Relaxed structures: Mg3Cd2HgS6

In Mg3Cd2HgS6, one Hg atom in 4 was replaced by Li, Ga or Au. All runs used one cell of 48 atoms, in which the atoms and the lattice relaxed.

Mg3Cd2HgS6 (P3m1), relaxed in r2SCAN+D4:
{"group": "P3m1", "cell": {"a": 4.085, "c": 19.835}, "sites": [["Cd", "1a", 0, 0, 0.835], ["Cd", "1b", "1/3", "2/3", 0.3276], ["Hg", "1a", 0, 0, 0.5004], ["Mg", "1a", 0, 0, 0.163], ["Mg", "1b", "1/3", "2/3", 0.0033], ["Mg", "1b", "1/3", "2/3", 0.6711], ["S", "1a", 0, 0, 0.0398], ["S", "1a", 0, 0, 0.3718], ["S", "1a", 0, 0, 0.707], ["S", "1b", "1/3", "2/3", 0.1994], ["S", "1b", "1/3", "2/3", 0.5475], ["S", "1b", "1/3", "2/3", 0.88]]}

Li substituting for Hg in Mg3Cd2HgS6 (P3m1), 1 in 4, spin-polarized, relaxed in r2SCAN:
{"group": "P3m1", "cell": {"a": 8.151, "c": 19.902}, "sites": [["Cd", "1a", 0, 0, 0.1653], ["Cd", "1b", "1/3", "2/3", 0.6696], ["Cd", "3d", 0.3275, 0.1637, 0.6715], ["Cd", "3d", 0.5002, 0.0005, 0.1665], ["Hg", "3d", 0.5064, 0.0128, 0.4962], ["Li", "1a", 0, 0, 0.5047], ["Mg", "1a", 0, 0, 0.8365], ["Mg", "1b", "1/3", "2/3", 0.3302], ["Mg", "1b", "1/3", "2/3", 0.9975], ["Mg", "3d", 0.0005, 0.5003, 0.8363], ["Mg", "3d", 0.3318, 0.1659, 0.3316], ["Mg", "3d", 0.3336, 0.1668, 0.9967], ["S", "1a", 0, 0, 0.2929], ["S", "1a", 0, 0, 0.6245], ["S", "1a", 0, 0, 0.9597], ["S", "1b", "1/3", "2/3", 0.1209], ["S", "1b", "1/3", "2/3", 0.4548], ["S", "1b", "1/3", "2/3", 0.7981], ["S", "3d", 0.0006, 0.5003, 0.9596], ["S", "3d", 0.3159, 0.1579, 0.4551], ["S", "3d", 0.3336, 0.1668, 0.7997], ["S", "3d", 0.334, 0.167, 0.1201], ["S", "3d", 0.5003, 0.0006, 0.2946], ["S", "3d", 0.5011, 0.0022, 0.6259]]}

Li substituting for Hg in Mg3Cd2HgS6 (P3m1), 1 in 4, spin-polarized, relaxed in PBEsol:
{"group": "P3m1", "cell": {"a": 8.113, "c": 19.754}, "sites": [["Cd", "1a", 0, 0, 0.1656], ["Cd", "1b", "1/3", "2/3", 0.6687], ["Cd", "3d", 0.3283, 0.1641, 0.6709], ["Cd", "3d", 0.5003, 0.0006, 0.1667], ["Hg", "3d", 0.5061, 0.0123, 0.4957], ["Li", "1a", 0, 0, 0.5054], ["Mg", "1a", 0, 0, 0.8356], ["Mg", "1b", "1/3", "2/3", 0.3304], ["Mg", "1b", "1/3", "2/3", 0.998], ["Mg", "3d", 0.0008, 0.5004, 0.8356], ["Mg", "3d", 0.3319, 0.1659, 0.3319], ["Mg", "3d", 0.3335, 0.1668, 0.997], ["S", "1a", 0, 0, 0.2929], ["S", "1a", 0, 0, 0.625], ["S", "1a", 0, 0, 0.9596], ["S", "1b", "1/3", "2/3", 0.1221], ["S", "1b", "1/3", "2/3", 0.4558], ["S", "1b", "1/3", "2/3", 0.7968], ["S", "3d", 0.0007, 0.5004, 0.9595], ["S", "3d", 0.3156, 0.1578, 0.4561], ["S", "3d", 0.3338, 0.1669, 0.7987], ["S", "3d", 0.3339, 0.167, 0.1211], ["S", "3d", 0.5004, 0.0007, 0.2945], ["S", "3d", 0.5011, 0.0023, 0.6255]]}

Li substituting for Hg in Mg3Cd2HgS6 (P3m1), 1 in 4, spin-polarized, relaxed in r2SCAN+D4:
{"group": "P3m1", "cell": {"a": 8.121, "c": 19.831}, "sites": [["Cd", "1a", 0, 0, 0.1653], ["Cd", "1b", "1/3", "2/3", 0.6695], ["Cd", "3d", 0.3273, 0.1636, 0.6715], ["Cd", "3d", 0.5003, 0.0006, 0.1667], ["Hg", "3d", 0.5065, 0.0131, 0.4961], ["Li", "1a", 0, 0, 0.5048], ["Mg", "1a", 0, 0, 0.8365], ["Mg", "1b", "1/3", "2/3", 0.3302], ["Mg", "1b", "1/3", "2/3", 0.9975], ["Mg", "3d", 0.0006, 0.5003, 0.8363], ["Mg", "3d", 0.3316, 0.1658, 0.3317], ["Mg", "3d", 0.3337, 0.1668, 0.9967], ["S", "1a", 0, 0, 0.2929], ["S", "1a", 0, 0, 0.6241], ["S", "1a", 0, 0, 0.9598], ["S", "1b", "1/3", "2/3", 0.1209], ["S", "1b", "1/3", "2/3", 0.4548], ["S", "1b", "1/3", "2/3", 0.798], ["S", "3d", 0.0007, 0.5003, 0.9595], ["S", "3d", 0.3147, 0.1574, 0.4552], ["S", "3d", 0.3336, 0.1668, 0.7997], ["S", "3d", 0.3341, 0.1671, 0.12], ["S", "3d", 0.5004, 0.0008, 0.2948], ["S", "3d", 0.5012, 0.0023, 0.6258]]}

Ga substituting for Hg in Mg3Cd2HgS6 (P3m1), 1 in 4, spin-polarized, relaxed in r2SCAN:
{"group": "P3m1", "cell": {"a": 8.201, "c": 19.831}, "sites": [["Cd", "1a", 0, 0, 0.1632], ["Cd", "1b", "1/3", "2/3", 0.6741], ["Cd", "3d", 0.3299, 0.165, 0.6698], ["Cd", "3d", 0.5002, 0.0004, 0.1662], ["Ga", "1a", 0, 0, 0.4951], ["Hg", "3d", 0.0023, 0.5012, 0.4998], ["Mg", "1a", 0, 0, 0.8378], ["Mg", "1b", "1/3", "2/3", 0.3285], ["Mg", "1b", "1/3", "2/3", 0.9965], ["Mg", "3d", 0.3292, 0.1646, 0.3308], ["Mg", "3d", 0.3343, 0.1671, 0.9967], ["Mg", "3d", 0.5005, 0.0011, 0.836], ["S", "1a", 0, 0, 0.2919], ["S", "1a", 0, 0, 0.6144], ["S", "1a", 0, 0, 0.961], ["S", "1b", "1/3", "2/3", 0.121], ["S", "1b", "1/3", "2/3", 0.4513], ["S", "1b", "1/3", "2/3", 0.8025], ["S", "3d", 0.0012, 0.5006, 0.6294], ["S", "3d", 0.3067, 0.1534, 0.4566], ["S", "3d", 0.3307, 0.1653, 0.799], ["S", "3d", 0.3347, 0.1674, 0.1205], ["S", "3d", 0.5003, 0.0005, 0.9598], ["S", "3d", 0.5013, 0.0026, 0.2952]]}

Ga substituting for Hg in Mg3Cd2HgS6 (P3m1), 1 in 4, spin-polarized, relaxed in PBEsol:
{"group": "P3m1", "cell": {"a": 8.165, "c": 19.674}, "sites": [["Cd", "1a", 0, 0, 0.1639], ["Cd", "1b", "1/3", "2/3", 0.6731], ["Cd", "3d", 0.3308, 0.1654, 0.6693], ["Cd", "3d", 0.5002, 0.0005, 0.1662], ["Ga", "1a", 0, 0, 0.4961], ["Hg", "3d", 0.0025, 0.5013, 0.4993], ["Mg", "1a", 0, 0, 0.8371], ["Mg", "1b", "1/3", "2/3", 0.328], ["Mg", "1b", "1/3", "2/3", 0.9966], ["Mg", "3d", 0.3299, 0.165, 0.331], ["Mg", "3d", 0.3343, 0.1671, 0.9969], ["Mg", "3d", 0.5006, 0.0011, 0.8351], ["S", "1a", 0, 0, 0.2924], ["S", "1a", 0, 0, 0.6163], ["S", "1a", 0, 0, 0.9611], ["S", "1b", "1/3", "2/3", 0.122], ["S", "1b", "1/3", "2/3", 0.452], ["S", "1b", "1/3", "2/3", 0.8013], ["S", "3d", 0.0012, 0.5006, 0.6288], ["S", "3d", 0.3104, 0.1552, 0.4577], ["S", "3d", 0.3309, 0.1654, 0.7981], ["S", "3d", 0.3344, 0.1672, 0.1215], ["S", "3d", 0.5002, 0.0004, 0.9597], ["S", "3d", 0.5013, 0.0026, 0.2949]]}

Ga substituting for Hg in Mg3Cd2HgS6 (P3m1), 1 in 4, spin-polarized, relaxed in r2SCAN+D4:
{"group": "P3m1", "cell": {"a": 8.171, "c": 19.757}, "sites": [["Cd", "1a", 0, 0, 0.1632], ["Cd", "1b", "1/3", "2/3", 0.6742], ["Cd", "3d", 0.3295, 0.1648, 0.6698], ["Cd", "3d", 0.5002, 0.0003, 0.1663], ["Ga", "1a", 0, 0, 0.4949], ["Hg", "3d", 0.0018, 0.5009, 0.4998], ["Mg", "1a", 0, 0, 0.8379], ["Mg", "1b", "1/3", "2/3", 0.3285], ["Mg", "1b", "1/3", "2/3", 0.9964], ["Mg", "3d", 0.3292, 0.1646, 0.3307], ["Mg", "3d", 0.3344, 0.1672, 0.9967], ["Mg", "3d", 0.5006, 0.0012, 0.8359], ["S", "1a", 0, 0, 0.2919], ["S", "1a", 0, 0, 0.6142], ["S", "1a", 0, 0, 0.9612], ["S", "1b", "1/3", "2/3", 0.1209], ["S", "1b", "1/3", "2/3", 0.4513], ["S", "1b", "1/3", "2/3", 0.8026], ["S", "3d", 0.0012, 0.5006, 0.6295], ["S", "3d", 0.307, 0.1535, 0.4565], ["S", "3d", 0.3305, 0.1653, 0.799], ["S", "3d", 0.3348, 0.1674, 0.1204], ["S", "3d", 0.5003, 0.0005, 0.9598], ["S", "3d", 0.5013, 0.0026, 0.2953]]}

Au substituting for Hg in Mg3Cd2HgS6 (P3m1), 1 in 4, spin-polarized, relaxed in r2SCAN:
{"group": "P3m1", "cell": {"a": 8.169, "c": 19.936}, "sites": [["Au", "1a", 0, 0, 0.4777], ["Cd", "1a", 0, 0, 0.1649], ["Cd", "1b", "1/3", "2/3", 0.6726], ["Cd", "3d", 0.0002, 0.5001, 0.1655], ["Cd", "3d", 0.3194, 0.1597, 0.6722], ["Hg", "3d", 0.0007, 0.5003, 0.5036], ["Mg", "1a", 0, 0, 0.8377], ["Mg", "1b", "1/3", "2/3", 0.3298], ["Mg", "1b", "1/3", "2/3", 0.9967], ["Mg", "3d", 0.3335, 0.1668, 0.3297], ["Mg", "3d", 0.3337, 0.1668, 0.9969], ["Mg", "3d", 0.5002, 0.0005, 0.8368], ["S", "1a", 0, 0, 0.2927], ["S", "1a", 0, 0, 0.6198], ["S", "1a", 0, 0, 0.9607], ["S", "1b", "1/3", "2/3", 0.1201], ["S", "1b", "1/3", "2/3", 0.4539], ["S", "1b", "1/3", "2/3", 0.8006], ["S", "3d", 0.0002, 0.5001, 0.2936], ["S", "3d", 0.3317, 0.1658, 0.4541], ["S", "3d", 0.3326, 0.1663, 0.8004], ["S", "3d", 0.3338, 0.1669, 0.1202], ["S", "3d", 0.5, 0, 0.96], ["S", "3d", 0.5012, 0.0024, 0.6301]]}

Au substituting for Hg in Mg3Cd2HgS6 (P3m1), 1 in 4, spin-polarized, relaxed in PBEsol:
{"group": "P3m1", "cell": {"a": 8.138, "c": 19.742}, "sites": [["Au", "1a", 0, 0, 0.49], ["Cd", "1a", 0, 0, 0.1653], ["Cd", "1b", "1/3", "2/3", 0.6708], ["Cd", "3d", 0.3244, 0.1622, 0.6711], ["Cd", "3d", 0.5, 0.0001, 0.1658], ["Hg", "3d", 0.5013, 0.0026, 0.5006], ["Mg", "1a", 0, 0, 0.8364], ["Mg", "1b", "1/3", "2/3", 0.33], ["Mg", "1b", "1/3", "2/3", 0.997], ["Mg", "3d", 0.3329, 0.1664, 0.3303], ["Mg", "3d", 0.3336, 0.1668, 0.9969], ["Mg", "3d", 0.5, 0.0001, 0.8357], ["S", "1a", 0, 0, 0.2931], ["S", "1a", 0, 0, 0.6211], ["S", "1a", 0, 0, 0.9604], ["S", "1b", "1/3", "2/3", 0.1215], ["S", "1b", "1/3", "2/3", 0.455], ["S", "1b", "1/3", "2/3", 0.799], ["S", "3d", 0.0001, 0.5001, 0.9599], ["S", "3d", 0.3265, 0.1633, 0.4556], ["S", "3d", 0.3329, 0.1664, 0.7992], ["S", "3d", 0.3337, 0.1668, 0.1213], ["S", "3d", 0.5001, 0.0002, 0.2939], ["S", "3d", 0.5009, 0.0017, 0.6285]]}

Au substituting for Hg in Mg3Cd2HgS6 (P3m1), 1 in 4, spin-polarized, relaxed in r2SCAN+D4:
{"group": "P3m1", "cell": {"a": 8.14, "c": 19.862}, "sites": [["Au", "1a", 0, 0, 0.4785], ["Cd", "1a", 0, 0, 0.165], ["Cd", "1b", "1/3", "2/3", 0.6726], ["Cd", "3d", 0.0002, 0.5001, 0.1656], ["Cd", "3d", 0.3192, 0.1596, 0.6722], ["Hg", "3d", 0.0005, 0.5002, 0.5036], ["Mg", "1a", 0, 0, 0.8378], ["Mg", "1b", "1/3", "2/3", 0.3298], ["Mg", "1b", "1/3", "2/3", 0.9966], ["Mg", "3d", 0.3335, 0.1668, 0.3297], ["Mg", "3d", 0.3337, 0.1669, 0.9968], ["Mg", "3d", 0.5002, 0.0005, 0.8367], ["S", "1a", 0, 0, 0.2928], ["S", "1a", 0, 0, 0.6191], ["S", "1a", 0, 0, 0.9608], ["S", "1b", "1/3", "2/3", 0.12], ["S", "1b", "1/3", "2/3", 0.4538], ["S", "1b", "1/3", "2/3", 0.8006], ["S", "3d", 0.0003, 0.5001, 0.2937], ["S", "3d", 0.3321, 0.166, 0.454], ["S", "3d", 0.3325, 0.1662, 0.8004], ["S", "3d", 0.3338, 0.1669, 0.1201], ["S", "3d", 0.5, 0.0001, 0.96], ["S", "3d", 0.5012, 0.0025, 0.6301]]}
